Relaxed structures: NaNbO3

A uniaxial stress strained NaNbO3 along [0001]. Positive strain is tensile. The atoms and the rest of the lattice relaxed, so that the only stress is the imposed one.

NaNbO3 (R3c), -1.5% uniaxial strain along [0001], relaxed in PBE (Quantum ESPRESSO):
{"group": "R3c", "cell": {"a": 5.559, "c": 13.688}, "sites": [["Na", "6a", 0, 0, 0.2708], ["Nb", "6a", 0, 0, 0.0137], ["O", "18b", 0.1034, 0.3353, 0.0813]]}

NaNbO3 (R3c), -0.75% uniaxial strain along [0001], relaxed in PBE (Quantum ESPRESSO):
{"group": "R3c", "cell": {"a": 5.55, "c": 13.792}, "sites": [["Na", "6a", 0, 0, 0.2718], ["Nb", "6a", 0, 0, 0.0138], ["O", "18b", 0.1037, 0.3354, 0.081]]}

NaNbO3 (R3c), +0.75% uniaxial strain along [0001], relaxed in PBE (Quantum ESPRESSO):
{"group": "R3c", "cell": {"a": 5.531, "c": 14.001}, "sites": [["Na", "6a", 0, 0, 0.274], ["Nb", "6a", 0, 0, 0.014], ["O", "18b", 0.104, 0.3356, 0.0802]]}

NaNbO3 (R3c), +1.5% uniaxial strain along [0001], relaxed in PBE (Quantum ESPRESSO):
{"group": "R3c", "cell": {"a": 5.523, "c": 14.105}, "sites": [["Na", "6a", 0, 0, 0.2751], ["Nb", "6a", 0, 0, 0.014], ["O", "18b", 0.104, 0.3356, 0.0798]]}

NaNbO3 (R3c), +1.5% uniaxial strain along [0001], other dimensions held, relaxed in PBE (Quantum ESPRESSO):
{"group": "R3c", "cell": {"a": 5.541, "c": 14.105}, "sites": [["Na", "6a", 0, 0, 0.275], ["Nb", "6a", 0, 0, 0.0142], ["O", "18b", 0.1056, 0.3353, 0.0798]]}
